Relaxed structures: FeRh4CuGa2

In FeRh4CuGa2, every Cu atom was replaced by Ag or Au. Each began in the structure of FeRh4CuGa2, and the atoms and the lattice relaxed within its symmetry.

FeRh4CuGa2 (P4/mmm), spin-polarized, relaxed in PBEsol (VASP):
{"group": "P4/mmm", "cell": {"a": 4.191, "c": 5.944}, "sites": [["Cu", "1d", 0.5, 0.5, 0.5], ["Fe", "1a", 0, 0, 0], ["Ga", "1b", 0, 0, 0.5], ["Ga", "1c", 0.5, 0.5, 0], ["Rh", "4i", 0, 0.5, 0.2487]]}

FeRh4AuGa2 (P4/mmm), spin-polarized, relaxed in r2SCAN (VASP):
{"group": "P4/mmm", "cell": {"a": 4.232, "c": 6.318}, "sites": [["Au", "1d", 0.5, 0.5, 0.5], ["Fe", "1a", 0, 0, 0], ["Ga", "1b", 0, 0, 0.5], ["Ga", "1c", 0.5, 0.5, 0], ["Rh", "4i", 0, 0.5, 0.2326]]}

FeRh4AuGa2 (P4/mmm), spin-polarized, relaxed in PBEsol (VASP):
{"group": "P4/mmm", "cell": {"a": 4.149, "c": 6.448}, "sites": [["Au", "1d", 0.5, 0.5, 0.5], ["Fe", "1a", 0, 0, 0], ["Ga", "1b", 0, 0, 0.5], ["Ga", "1c", 0.5, 0.5, 0], ["Rh", "4i", 0, 0.5, 0.232]]}

FeRh4AuGa2 (P4/mmm), held on the lattice of FeRh4CuGa2, spin-polarized, relaxed in r2SCAN (VASP):
{"group": "P4/mmm", "cell": {"a": 4.216, "c": 5.967}, "sites": [["Au", "1d", 0.5, 0.5, 0.5], ["Fe", "1a", 0, 0, 0], ["Ga", "1b", 0, 0, 0.5], ["Ga", "1c", 0.5, 0.5, 0], ["Rh", "4i", 0, 0.5, 0.2365]]}

FeRh4AuGa2 (P4/mmm), held on the lattice of FeRh4CuGa2, spin-polarized, relaxed in PBEsol (VASP):
{"group": "P4/mmm", "cell": {"a": 4.191, "c": 5.944}, "sites": [["Au", "1d", 0.5, 0.5, 0.5], ["Fe", "1a", 0, 0, 0], ["Ga", "1b", 0, 0, 0.5], ["Ga", "1c", 0.5, 0.5, 0], ["Rh", "4i", 0, 0.5, 0.2365]]}
